Crystal record: Zr6Ru2Li3Zn (I4mm)

This crystal was built from Zr3RuZn2 (P4/mmm) by replacing 75% of the Zn by Li in an ordered pattern.

The DFT code relaxed the cell in r2SCAN, with the DFT code's soft PAW datasets, plane waves to 500 eV, Gaussian smearing of 0.1 eV. A copy was also relaxed with PBEsol and the machine-learned potential PET-OMAD-S.

Computing times, on virtual CPUs of a shared AMD EPYC server
Method | k-points | One run
r2SCAN | 6×6×6 | 82 s on 1 CPU
PBEsol | 6×6×6 | 44 s on 1 CPU
r2SCAN+SOC | 6×6×6 | 90 s on 2 CPUs
PET-OMAD-S | n/a | under 1 s on 1 CPU
One run is the wall time to compute the 12-atom cell from scratch, at fixed geometry with those k-points, plus any analysis of its bands, orbitals and charges, which differs between methods.

The density of states is a broadened average over interpolated bands, and can be 20% or more from the value at the Fermi level itself.

The crystal is tetragonal (I4mm). Its primitive cell in POSCAR format:
Zr6Ru2Li3Zn
1.0
3.2981 3.2981 0
3.2981 -3.2981 0
0 3.2981 -10.0138
Li Zn Zr Ru
3 1 6 2
Direct
0.585 0.915 0.8301
0.0843 0.4157 0.8315
0.9152 0.5848 0.1697
0.4173 0.0827 0.1653
0.9993 0.0007 0.0014
0.4993 0.5007 0.0014
0.1703 0.8297 0.6595
0.6703 0.3297 0.6595
0.3298 0.6702 0.3404
0.8298 0.1702 0.3404
0.75 0.75 0.4999
0.2496 0.2504 0.5008

Property | r2SCAN | PBEsol | PET-OMAD-S
Formation energy (eV/atom) | −0.113 | −0.089 | −0.098
Volume per atom (Å³) | 18.15 | 17.59 | 17.61
Bulk modulus (GPa) | 92 | 95 | 91
Density of states within 0.4 eV of E_F (states/eV per atom) | 0.85 | 0.90 | n/a
Shear modulus (GPa) | 39 | 38 | 34
Debye temperature from elasticity (K) | 314 | 307 | 293

It has no band gap in r2SCAN, and the states at the Fermi level are mainly Zr d.

At 0 K, PBEsol finds no imaginary vibration at the zone centre. Its r2SCAN energy of mixing from Zr3RuZn2 and Zr3RuLi2 in the P4/mmm structure is −19 meV/atom.